Relaxed structures: PdSiS2Se

In PdSiS2Se, one Se atom in 6 was replaced by P, As or Bi. All runs used one cell of 30 atoms, in which the atoms and the lattice relaxed.

PdSiS2Se (C2/m), relaxed in r2SCAN+rVV10:
{"group": "C2/m", "cell": {"a": 14.185, "b": 3.437, "c": 9.353, "beta": 107.37}, "sites": [["Pd", "4i", 0.1136, 0, 0.4847], ["S", "4i", 0.1264, 0, 0.953], ["S", "4i", 0.1741, 0.5, 0.6581], ["Se", "4i", 0.0825, 0.5, 0.2917], ["Si", "4i", 0.0861, 0.5, 0.8062]]}

PdSiS2Se (C2/m), relaxed in rVV10:
{"group": "C2/m", "cell": {"a": 14.312, "b": 3.489, "c": 9.363, "beta": 107.46}, "sites": [["Pd", "4i", 0.1149, 0, 0.4848], ["S", "4i", 0.1278, 0, 0.9591], ["S", "4i", 0.1758, 0.5, 0.6615], ["Se", "4i", 0.0832, 0.5, 0.288], ["Si", "4i", 0.0872, 0.5, 0.8106]]}

P substituting for Se in PdSiS2Se (C2/m), 1 in 6, spin-polarized, relaxed in r2SCAN+rVV10:
30
Lattice="-7.1265 5.1524 -0.1235 7.1265 5.1524 0.1235 2.573 0 -8.8034" pbc="T T T"
S 0.652 3.435 -8.451
S 0.619 6.871 -8.437
S 7.745 5.151 -8.314
Si 0.729 1.725 -7.121
Si 0.729 5.145 -7.121
Si 0.771 8.587 -7.124
Se 2.854 1.711 -6.24
Se 2.854 5.159 -6.24
Se 2.896 8.587 -6.25
S -0.922 5.118 -5.802
S 6.262 3.435 -5.659
S 6.204 6.905 -5.679
Pd -4.219 5.145 -4.645
Pd 2.9 3.435 -4.529
Pd 2.908 6.877 -4.521
Pd -0.379 3.435 -4.242
Pd -0.33 6.871 -4.236
Pd 6.796 5.151 -4.113
S -3.619 3.435 -3.14
S -3.701 6.873 -3.135
S 3.425 5.15 -3.011
P -0.039 8.587 -2.841
Se -0.338 1.712 -2.517
Se -0.338 5.158 -2.517
Si 1.79 1.72 -1.662
Si 1.79 5.15 -1.662
Si 1.858 8.587 -1.667
S -5.187 5.151 -0.476
S 1.939 6.871 -0.352
S 1.95 3.435 -0.349

P substituting for Se in PdSiS2Se (C2/m), 1 in 6, spin-polarized, relaxed in rVV10:
30
Lattice="-7.1732 5.2345 -0.1211 7.1732 5.2345 0.1211 2.5932 0 -8.8192" pbc="T T T"
S 0.652 3.49 -8.518
S 0.622 6.982 -8.507
S 7.796 5.232 -8.385
Si 0.752 1.752 -7.175
Si 0.752 5.227 -7.175
Si 0.787 8.724 -7.178
Se 2.925 1.741 -6.303
Se 2.925 5.239 -6.303
Se 2.957 8.724 -6.309
S -0.907 5.206 -5.828
S 6.311 3.49 -5.69
S 6.266 7.008 -5.707
Pd -4.23 5.23 -4.668
Pd 2.945 3.49 -4.555
Pd 2.943 6.984 -4.547
Pd -0.394 3.49 -4.234
Pd -0.345 6.988 -4.216
Pd 6.829 5.226 -4.095
S -3.669 3.49 -3.13
S -3.729 6.982 -3.121
S 3.444 5.232 -3
P -0.121 8.724 -2.768
Se -0.38 1.741 -2.474
Se -0.38 5.238 -2.474
Si 1.795 1.747 -1.626
Si 1.795 5.233 -1.626
Si 1.834 8.724 -1.64
S -5.213 5.232 -0.429
S 1.977 3.49 -0.301
S 1.96 6.982 -0.308

As substituting for Se in PdSiS2Se (C2/m), 1 in 6, spin-polarized, relaxed in r2SCAN+rVV10:
30
Lattice="-7.1085 5.0834 -0.0056 7.1085 5.0834 0.0056 2.6921 0 -9.0068" pbc="T T T"
S 0.757 3.389 -8.565
S 7.891 5.106 -8.6
S 0.782 6.756 -8.605
Si 0.94 8.472 -7.314
Si 0.923 1.696 -7.24
Si 0.923 5.082 -7.24
Se 3.049 1.69 -6.383
Se 3.049 5.088 -6.383
Se 3.034 8.472 -6.381
S 6.31 3.389 -6.078
S -0.708 5.106 -5.88
S 6.401 6.755 -5.874
Pd 2.993 3.389 -4.641
Pd -4.118 5.081 -4.64
Pd 2.99 6.781 -4.635
Pd 6.825 4.88 -4.365
Pd -0.283 6.982 -4.37
Pd -0.29 3.389 -4.341
S -3.676 3.389 -3.079
S 3.423 5.082 -3.086
S -3.685 6.779 -3.092
Se -0.341 1.59 -2.657
Se -0.341 5.188 -2.657
As -0.476 8.472 -2.479
Si 1.77 1.668 -1.751
Si 1.77 5.11 -1.751
Si 1.757 8.472 -1.743
S 1.862 3.389 -0.454
S -5.128 5.09 -0.413
S 1.981 6.771 -0.407

As substituting for Se in PdSiS2Se (C2/m), 1 in 6, spin-polarized, relaxed in rVV10:
30
Lattice="-7.1629 5.1619 0.0083 7.1629 5.1619 -0.0083 2.7303 0 -9.0327" pbc="T T T"
S 7.968 5.183 -8.688
S 0.805 6.861 -8.679
S 0.785 3.441 -8.642
Si 0.973 8.603 -7.372
Si 0.951 1.723 -7.301
Si 0.951 5.159 -7.301
Se 3.118 1.715 -6.431
Se 3.118 5.168 -6.431
Se 3.109 8.603 -6.431
S 6.373 3.441 -6.14
S -0.706 5.184 -5.932
S 6.457 6.86 -5.941
Pd 3.042 3.441 -4.655
Pd -4.122 5.158 -4.639
Pd 3.041 6.887 -4.647
Pd -0.303 3.441 -4.359
Pd 6.866 4.955 -4.385
Pd -0.297 7.09 -4.377
S 3.455 5.161 -3.065
S -3.708 6.884 -3.057
S -3.696 3.441 -3.042
Se -0.375 1.622 -2.633
Se -0.375 5.26 -2.633
As -0.514 8.603 -2.449
Si 1.779 1.695 -1.717
Si 1.779 5.188 -1.717
Si 1.763 8.603 -1.709
S 1.88 3.441 -0.405
S -5.162 5.171 -0.351
S 2.001 6.873 -0.359

Bi substituting for Se in PdSiS2Se (C2/m), 1 in 6, spin-polarized, relaxed in r2SCAN+rVV10:
30
Lattice="-7.1384 5.0922 -0.0435 7.1384 5.0922 0.0435 2.6591 0 -9.1163" pbc="T T T"
S 0.816 3.395 -8.683
S 0.743 6.771 -8.654
S 7.882 5.111 -8.61
Si 0.908 1.723 -7.323
Si 0.908 5.067 -7.323
Si 0.871 8.487 -7.345
Se 3.025 1.688 -6.437
Se 3.025 5.101 -6.437
Se 2.976 8.487 -6.431
S 6.272 3.395 -6.094
S -0.743 5.049 -5.996
S 6.395 6.833 -5.952
Pd 2.966 3.395 -4.7
Pd -4.181 5.086 -4.73
Pd 2.957 6.796 -4.686
Pd 6.856 4.955 -4.491
Pd -0.282 6.927 -4.534
Pd -0.292 3.395 -4.408
S -3.733 3.395 -3.165
S -3.734 6.788 -3.192
S 3.404 5.094 -3.149
Se -0.317 1.574 -2.705
Se -0.317 5.216 -2.705
Bi -0.789 8.487 -2.408
Si 1.783 1.663 -1.769
Si 1.783 5.127 -1.769
Si 1.783 8.487 -1.71
S 1.906 3.395 -0.486
S -5.062 5.121 -0.449
S 2.077 6.76 -0.406

Bi substituting for Se in PdSiS2Se (C2/m), 1 in 6, spin-polarized, relaxed in rVV10:
30
Lattice="-7.1898 5.1756 -0.0041 7.1898 5.1756 0.0041 2.7286 0 -9.1489" pbc="T T T"
S 0.876 3.45 -8.764
S 7.99 5.192 -8.725
S 0.8 6.884 -8.729
Si 0.972 1.753 -7.388
Si 0.972 5.148 -7.388
Si 0.949 8.626 -7.405
Se 3.126 1.715 -6.486
Se 3.126 5.186 -6.486
Se 3.095 8.626 -6.484
S 6.376 3.45 -6.182
S -0.712 5.13 -6.059
S 6.478 6.946 -6.055
Pd 3.026 3.45 -4.716
Pd -4.162 5.167 -4.703
Pd 3.028 6.909 -4.699
Pd -0.287 7.027 -4.551
Pd 6.903 5.049 -4.547
Pd -0.289 3.45 -4.43
S -3.743 3.45 -3.099
S 3.431 5.178 -3.128
S -3.758 6.899 -3.132
Se -0.355 1.614 -2.685
Se -0.355 5.287 -2.685
Bi -0.83 8.626 -2.39
Si 1.785 1.692 -1.734
Si 1.785 5.208 -1.734
Si 1.785 8.626 -1.681
S 1.92 3.45 -0.438
S -5.097 5.208 -0.365
S 2.092 6.868 -0.361
